Computed properties of NbTiGa6 (C2/m)

NbTiGa6 was modelled from NbVGa6 (C2/m; itself made from NbNi3 by substitution) by replacing V by Ti.

How was it computed?
The geometry is from PBEsol (GPAW, 550 eV cutoff) under symmetry constraints. Values from the machine-learned potential PET-MAD-S 1.6 follow a separate relaxation.

Computing times, on virtual CPUs of a shared server
Method | k-points | One run
PBEsol (GPAW) | 10×10×5 | 2.8 min on 4 CPUs
PET-MAD-S 1.6 | n/a | under 1 s on 1 CPU
One run is the wall time to compute the 8-atom cell from scratch, at fixed geometry with those k-points, plus any analysis of its bands, orbitals and charges, which differs between methods.

The density of states is a broadened average over interpolated bands, and can be 20% or more from the value at the Fermi level itself.

Where are the atoms?
{"space_group": "C2/m (No. 12)", "abc_angstrom": [9.495, 3.762, 7.53], "angles": [90, 113.45, 90], "sites": [["Ti", "2a", 0, 0, 0], ["Ga", "4i", 0.7491, 0, 0.1241], ["Ga", "4i", 0.4998, 0, 0.2455], ["Ga", "4i", 0.2498, 0, 0.374], ["Nb", "2c", 0, 0, 0.5]]}

What does the calculation predict?
Property | Method and value
Formation energy (eV/atom) | PBEsol gives −0.417, PET-MAD-S 1.6 gives −0.374
Volume per atom (Å³) | PBEsol gives 15.42, PET-MAD-S 1.6 gives 15.51
Bulk modulus (GPa) | PET-MAD-S 1.6 gives 99
Density of states at E_F (states/eV per atom) | PBEsol gives 0.27

It has no band gap in PBEsol, and the states at the Fermi level are mainly Ti d and Nb d.

What is known of its stability?
At 0 K, PET-MAD-S 1.6 finds no imaginary vibration in a supercell of 64 atoms.